Computed properties of Sc3CuSnSe7 (P63)

Sc3CuSnSe7 was built from La3CuSnSe7 (P63) by replacing La by Sc.

Method
VASP relaxed the cell in r2SCAN, with PBE PAW potentials (Sc_sv, Cu, Se, Sn_d), a 500 eV cutoff, Gaussian smearing of 0.02 eV. That geometry also served for the hybrid HSE06 (VASP). A copy was also relaxed with PBEsol (GPAW) and the machine-learned potential MACE-MPA-0.

Computing times, on virtual CPUs of a shared Intel Xeon server
Method | k-points | One run
r2SCAN (VASP) | 2×2×4 | not given
PBEsol (GPAW) | 2×2×4 | 24 min on 4 CPUs
CAM-B3LYP (VASP) | 1×1×2 | not given
HSE06 (VASP) | 1×1×2 | not given
MACE-MPA-0 | n/a | under 1 s on 1 CPU
One run is the wall time to compute the 24-atom cell from scratch, at fixed geometry with those k-points, plus any analysis of its bands, orbitals and charges, which differs between methods.

The relaxed crystal lies within 0.1 Å of the higher symmetry P63mc. In a test of crystals so near a higher symmetry, about one in twenty had stopped over 1 meV per atom short of its minimum.

Properties
Property | Method and value
Band gap (eV) | r2SCAN gives 1.11, HSE06 gives 1.69
Formation energy (eV/atom) | r2SCAN gives −1.237, PBEsol gives −1.089, MACE-MPA-0 gives −1.056
Volume per atom (Å³) | r2SCAN gives 22.42, PBEsol gives 21.35, MACE-MPA-0 gives 22.81
Harmonic-mean electron mass (m_e) | r2SCAN gives 0.387
Harmonic-mean hole mass (m_e) | r2SCAN gives 0.77

In r2SCAN the gap is nearly direct; the valence edge is mainly Se p and Cu d; the conduction edge is mainly Sc d, Se p and Sn s. CAM-B3LYP typically makes a semiconductor's gap 2.5 eV too wide. The hybrid CAM-B3LYP in the program VASP disagrees on the band gap, giving 4.29 eV.

Stability
At 0 K, MACE-MPA-0 finds a vibration that is very soft or unstable.

Structure
Hexagonal, P63 (No. 173), with a = 9.828 Å, c = 6.433 Å
Cu 2a (0, 0, 0.105)
Se 2b (2/3, 1/3, 0.304), 6c (0.0771, 0.5372, 0.208), 6c (0.2697, 0.1345, 0.074)
Sn 2b (1/3, 2/3, 0.409)
Sc 6c (0.3585, 0.1777, 0.480)

Sn has 4 Se at 2.53 to 2.54 Å.